Relaxed structures: Zr2Se3S

Biaxial strain was applied to a sheet of Zr2Se3S in its plane. Positive strain is tensile. Only the atoms relaxed in the strained cells.

A sheet of Zr2Se3S, relaxed in PBEsol (VASP):
6
Lattice="3.7178 0 0 0 6.423 0 0 0 16.2215" pbc="T T F"
Se 0 4.285 6.508
S 1.859 1.065 6.71
Zr 0 0.014 8.088
Zr 1.859 3.196 8.099
Se 0 2.152 9.707
Se 1.859 5.345 9.699

A sheet of Zr2Se3S, relaxed in MS2 (GPAW):
6
Lattice="3.7572 0 0 0 6.4976 0 0 0 16.2215" pbc="T T F"
Se 0 4.332 6.52
S 1.879 1.08 6.712
Zr 0 0.013 8.086
Zr 1.879 3.234 8.105
Se 0 2.174 9.7
Se 1.879 5.41 9.687

A sheet of Zr2Se3S, -3% biaxial strain in its plane, relaxed in PBEsol (VASP):
6
Lattice="3.6063 0 0 0 6.2303 0 0 0 16.2215" pbc="T T F"
Se 0 4.164 6.452
S 1.803 1.028 6.66
Zr 0 0.012 8.097
Zr 1.803 3.101 8.092
Se 0 2.091 9.753
Se 1.803 5.18 9.756

A sheet of Zr2Se3S, -3% biaxial strain in its plane, relaxed in MS2 (GPAW):
6
Lattice="3.6446 0 0 0 6.3028 0 0 0 16.2215" pbc="T T F"
Se 0 4.203 6.47
S 1.822 1.047 6.661
Zr 0 0.01 8.089
Zr 1.822 3.138 8.106
Se 0 2.109 9.747
Se 1.822 5.25 9.738

A sheet of Zr2Se3S, -3% biaxial strain in its plane, relaxed in LDA (CP2K):
6
Lattice="3.5753 0 0 0 6.1755 0 0 0 16.2215" pbc="T T F"
Se 0 4.127 6.456
S 1.788 1.017 6.672
Zr 0 0.012 8.096
Zr 1.788 3.075 8.091
Se 0 2.074 9.745
Se 1.788 5.134 9.75

A sheet of Zr2Se3S, -1.5% biaxial strain in its plane, relaxed in PBEsol (VASP):
6
Lattice="3.662 0 0 0 6.3267 0 0 0 16.2215" pbc="T T F"
Se 0 4.223 6.481
S 1.831 1.047 6.684
Zr 0 0.013 8.091
Zr 1.831 3.148 8.098
Se 0 2.121 9.73
Se 1.831 5.264 9.726

A sheet of Zr2Se3S, -1.5% biaxial strain in its plane, relaxed in MS2 (GPAW):
6
Lattice="3.701 0 0 0 6.4003 0 0 0 16.2215" pbc="T T F"
Se 0 4.267 6.495
S 1.85 1.064 6.686
Zr 0 0.012 8.087
Zr 1.85 3.187 8.106
Se 0 2.141 9.724
Se 1.85 5.33 9.713

A sheet of Zr2Se3S, -1.5% biaxial strain in its plane, relaxed in LDA (CP2K):
6
Lattice="3.6306 0 0 0 6.271 0 0 0 16.2215" pbc="T T F"
Se 0 4.186 6.49
S 1.815 1.037 6.695
Zr 0 0.012 8.092
Zr 1.815 3.122 8.097
Se 0 2.103 9.719
Se 1.815 5.218 9.718

A sheet of Zr2Se3S, +1.5% biaxial strain in its plane, relaxed in PBEsol (VASP):
6
Lattice="3.7736 0 0 0 6.5193 0 0 0 16.2215" pbc="T T F"
Se 0 4.35 6.534
S 1.887 1.081 6.736
Zr 0 0.015 8.087
Zr 1.887 3.242 8.099
Se 0 2.185 9.682
Se 1.887 5.425 9.672

A sheet of Zr2Se3S, +1.5% biaxial strain in its plane, relaxed in MS2 (GPAW):
6
Lattice="3.8137 0 0 0 6.5952 0 0 0 16.2215" pbc="T T F"
Se 0 4.397 6.546
S 1.907 1.096 6.739
Zr 0 0.015 8.086
Zr 1.907 3.281 8.104
Se 0 2.208 9.675
Se 1.907 5.49 9.66

A sheet of Zr2Se3S, +1.5% biaxial strain in its plane, relaxed in LDA (CP2K):
6
Lattice="3.7412 0 0 0 6.462 0 0 0 16.2215" pbc="T T F"
Se 0 4.311 6.543
S 1.871 1.072 6.746
Zr 0 0.014 8.086
Zr 1.871 3.215 8.1
Se 0 2.165 9.672
Se 1.871 5.378 9.665

A sheet of Zr2Se3S, +3% biaxial strain in its plane, relaxed in PBEsol (VASP):
6
Lattice="3.8293 0 0 0 6.6157 0 0 0 16.2215" pbc="T T F"
Se 0 4.414 6.561
S 1.915 1.097 6.764
Zr 0 0.017 8.086
Zr 1.915 3.289 8.098
Se 1.915 5.504 9.644
Se 0 2.218 9.657

A sheet of Zr2Se3S, +3% biaxial strain in its plane, relaxed in MS2 (GPAW):
6
Lattice="3.87 0 0 0 6.6927 0 0 0 16.2215" pbc="T T F"
Se 0 4.463 6.572
S 1.935 1.112 6.767
Zr 0 0.016 8.086
Zr 1.935 3.329 8.103
Se 0 2.242 9.65
Se 1.935 5.57 9.633

A sheet of Zr2Se3S, +3% biaxial strain in its plane, relaxed in LDA (CP2K):
6
Lattice="3.7965 0 0 0 6.5575 0 0 0 16.2215" pbc="T T F"
Se 0 4.375 6.568
S 1.898 1.087 6.773
Zr 0 0.016 8.085
Zr 1.898 3.262 8.099
Se 0 2.198 9.647
Se 1.898 5.457 9.638
